Relaxed structures: KBr

In KBr, every K atom was replaced by Na or Rb. Each began in the structure of KBr, and the atoms and the lattice relaxed within its symmetry.

KBr (Fm-3m), relaxed in PBE+D3 (SIESTA):
{"group": "Fm-3m", "cell": {"a": 6.683}, "sites": [["Br", "4b", 0, 0, 0.5], ["K", "4a", 0, 0, 0]]}

RbBr (Fm-3m), relaxed in WC (ABINIT):
{"group": "Fm-3m", "cell": {"a": 6.883}, "sites": [["Br", "4b", 0, 0, 0.5], ["Rb", "4a", 0, 0, 0]]}

RbBr (Fm-3m), held on the lattice of KBr, relaxed in r2SCAN (VASP):
{"group": "Fm-3m", "cell": {"a": 6.608}, "sites": [["Br", "4b", 0, 0, 0.5], ["Rb", "4a", 0, 0, 0]]}

RbBr (Fm-3m), held on the lattice of KBr, relaxed in WC (ABINIT):
{"group": "Fm-3m", "cell": {"a": 6.58}, "sites": [["Br", "4b", 0, 0, 0.5], ["Rb", "4a", 0, 0, 0]]}

RbBr (Fm-3m), held on the lattice of KBr, relaxed in PBE+D3 (SIESTA):
{"group": "Fm-3m", "cell": {"a": 6.682}, "sites": [["Br", "4b", 0, 0, 0.5], ["Rb", "4a", 0, 0, 0]]}
